Relaxed structures: TaIrRhZn

The amount of Ga in TaIrRhZn was varied, by putting it in place of one Zn atom in cells of 32 and 20 atoms. In each cell the atoms and the lattice relaxed.

TaIrRhZn (I-4m2), relaxed in r2SCAN+SOC:
{"group": "I-4m2", "cell": {"a": 4.099, "c": 6.98}, "sites": [["Ir", "2d", 0, 0.5, 0.75], ["Rh", "2c", 0, 0.5, 0.25], ["Ta", "2a", 0, 0, 0], ["Zn", "2b", 0, 0, 0.5]]}

TaIrRhZn (I-4m2), relaxed in HSE06:
{"group": "I-4m2", "cell": {"a": 4.107, "c": 6.935}, "sites": [["Ir", "2d", 0, 0.5, 0.75], ["Rh", "2c", 0, 0.5, 0.25], ["Ta", "2a", 0, 0, 0], ["Zn", "2b", 0, 0, 0.5]]}

TaIrRhZn (I-4m2), relaxed in HISS:
{"group": "I-4m2", "cell": {"a": 4.104, "c": 6.876}, "sites": [["Ir", "2d", 0, 0.5, 0.75], ["Rh", "2c", 0, 0.5, 0.25], ["Ta", "2a", 0, 0, 0], ["Zn", "2b", 0, 0, 0.5]]}

Ga substituting for Zn in TaIrRhZn (I-4m2), 12.5% Ga, relaxed in r2SCAN:
{"group": "I-4m2", "cell": {"a": 8.17, "c": 14.08}, "sites": [["Ga", "2b", 0, 0, 0.5], ["Ir", "8i", 0, 0.2498, 0.3759], ["Ir", "8i", 0, 0.2498, 0.8745], ["Rh", "8i", 0, 0.2501, 0.6244], ["Rh", "8i", 0, 0.2502, 0.1255], ["Ta", "2c", 0, 0.5, 0.25], ["Ta", "2d", 0, 0.5, 0.75], ["Ta", "4e", 0, 0, 0.2502], ["Ta", "8g", 0.2478, 0.2478, 0], ["Zn", "2a", 0, 0, 0], ["Zn", "4f", 0, 0.5, 0.5002], ["Zn", "8h", 0.2499, 0.2501, 0.25]]}

Ga substituting for Zn in TaIrRhZn (I-4m2), 12.5% Ga, relaxed in PBEsol:
{"group": "I-4m2", "cell": {"a": 8.105, "c": 14.125}, "sites": [["Ga", "2b", 0, 0, 0.5], ["Ir", "8i", 0, 0.2498, 0.8745], ["Ir", "8i", 0, 0.2499, 0.3758], ["Rh", "8i", 0, 0.2501, 0.6245], ["Rh", "8i", 0, 0.2502, 0.1255], ["Ta", "2c", 0, 0.5, 0.25], ["Ta", "2d", 0, 0.5, 0.75], ["Ta", "4e", 0, 0, 0.2502], ["Ta", "8g", 0.2477, 0.2477, 0], ["Zn", "2a", 0, 0, 0], ["Zn", "4f", 0, 0.5, 0.5002], ["Zn", "8h", 0.2499, 0.2501, 0.25]]}

Ga substituting for Zn in TaIrRhZn (I-4m2), 12.5% Ga, relaxed in r2SCAN+SOC:
{"group": "I-4m2", "cell": {"a": 8.167, "c": 14.086}, "sites": [["Ga", "2b", 0, 0, 0.5], ["Ir", "8i", 0, 0.2498, 0.3759], ["Ir", "8i", 0, 0.2498, 0.8745], ["Rh", "8i", 0, 0.2501, 0.6245], ["Rh", "8i", 0, 0.2502, 0.1255], ["Ta", "2c", 0, 0.5, 0.25], ["Ta", "2d", 0, 0.5, 0.75], ["Ta", "4e", 0, 0, 0.2501], ["Ta", "8g", 0.2478, 0.2478, 0], ["Zn", "2a", 0, 0, 0], ["Zn", "4f", 0, 0.5, 0.5002], ["Zn", "8h", 0.2499, 0.2501, 0.25]]}

Ga substituting for Zn in TaIrRhZn (I-4m2), 12.5% Ga, relaxed in HSE06:
{"group": "I-4m2", "cell": {"a": 8.186, "c": 13.979}, "sites": [["Ga", "2b", 0, 0, 0.5], ["Ir", "8i", 0, 0.2496, 0.3761], ["Ir", "8i", 0, 0.2498, 0.8744], ["Rh", "8i", 0, 0.2499, 0.6242], ["Rh", "8i", 0, 0.2502, 0.1256], ["Ta", "2c", 0, 0.5, 0.25], ["Ta", "2d", 0, 0.5, 0.75], ["Ta", "4e", 0, 0, 0.2501], ["Ta", "8g", 0.2477, 0.2477, 0], ["Zn", "2a", 0, 0, 0], ["Zn", "4f", 0, 0.5, 0.5002], ["Zn", "8h", 0.2498, 0.2502, 0.25]]}

Ga substituting for Zn in TaIrRhZn (I-4m2), 12.5% Ga, relaxed in HISS:
{"group": "I-4m2", "cell": {"a": 8.181, "c": 13.855}, "sites": [["Ga", "2b", 0, 0, 0.5], ["Ir", "8i", 0, 0.2494, 0.3763], ["Ir", "8i", 0, 0.2498, 0.8744], ["Rh", "8i", 0, 0.2498, 0.6241], ["Rh", "8i", 0, 0.2503, 0.1257], ["Ta", "2c", 0, 0.5, 0.25], ["Ta", "2d", 0, 0.5, 0.75], ["Ta", "4e", 0, 0, 0.2501], ["Ta", "8g", 0.2477, 0.2477, 0], ["Zn", "2a", 0, 0, 0], ["Zn", "4f", 0, 0.5, 0.5002], ["Zn", "8h", 0.2498, 0.2502, 0.25]]}

Ga substituting for Zn in TaIrRhZn (I-4m2), 20% Ga, relaxed in r2SCAN:
{"group": "I-4", "cell": {"a": 9.114, "c": 7.078}, "sites": [["Ga", "2b", 0, 0, 0.5], ["Ir", "2c", 0, 0.5, 0.25], ["Ir", "8g", 0.0998, 0.1998, 0.7476], ["Rh", "2d", 0, 0.5, 0.75], ["Rh", "8g", 0.0999, 0.2, 0.2519], ["Ta", "2a", 0, 0, 0], ["Ta", "8g", 0.1012, 0.6974, 0.5], ["Zn", "8g", 0.1, 0.7012, 0.0001]]}

Ga substituting for Zn in TaIrRhZn (I-4m2), 20% Ga, relaxed in PBEsol:
{"group": "I-4", "cell": {"a": 9.038, "c": 7.106}, "sites": [["Ga", "2b", 0, 0, 0.5], ["Ir", "2c", 0, 0.5, 0.25], ["Ir", "8g", 0.0998, 0.1999, 0.7481], ["Rh", "2d", 0, 0.5, 0.75], ["Rh", "8g", 0.0999, 0.2, 0.2515], ["Ta", "2a", 0, 0, 0], ["Ta", "8g", 0.1011, 0.6974, 0.5], ["Zn", "8g", 0.1001, 0.701, 0.0001]]}

Ga substituting for Zn in TaIrRhZn (I-4m2), 20% Ga, relaxed in r2SCAN+SOC:
{"group": "I-4", "cell": {"a": 9.112, "c": 7.077}, "sites": [["Ga", "2b", 0, 0, 0.5], ["Ir", "2c", 0, 0.5, 0.25], ["Ir", "8g", 0.0998, 0.8002, 0.7476], ["Rh", "2d", 0, 0.5, 0.75], ["Rh", "8g", 0.0999, 0.8, 0.2519], ["Ta", "2a", 0, 0, 0], ["Ta", "8g", 0.1012, 0.3026, 0.5001], ["Zn", "8g", 0.1, 0.2988, 0.0001]]}

Ga substituting for Zn in TaIrRhZn (I-4m2), 20% Ga, relaxed in HSE06:
{"group": "I-4", "cell": {"a": 9.141, "c": 7.012}, "sites": [["Ga", "2b", 0, 0, 0.5], ["Ir", "2c", 0, 0.5, 0.25], ["Ir", "8g", 0.0997, 0.8003, 0.7467], ["Rh", "2d", 0, 0.5, 0.75], ["Rh", "8g", 0.0999, 0.8002, 0.2529], ["Ta", "2a", 0, 0, 0], ["Ta", "8g", 0.1015, 0.3028, 0.5001], ["Zn", "8g", 0.0999, 0.2985, 0.0001]]}

Ga substituting for Zn in TaIrRhZn (I-4m2), 20% Ga, relaxed in HISS:
{"group": "I-4", "cell": {"a": 9.132, "c": 6.956}, "sites": [["Ga", "2b", 0, 0, 0.5], ["Ir", "2c", 0, 0.5, 0.25], ["Ir", "8g", 0.0997, 0.1996, 0.7463], ["Rh", "2d", 0, 0.5, 0.75], ["Rh", "8g", 0.0998, 0.1998, 0.2533], ["Ta", "2a", 0, 0, 0], ["Ta", "8g", 0.1016, 0.6971, 0.5001], ["Zn", "8g", 0.0998, 0.7017, 0]]}
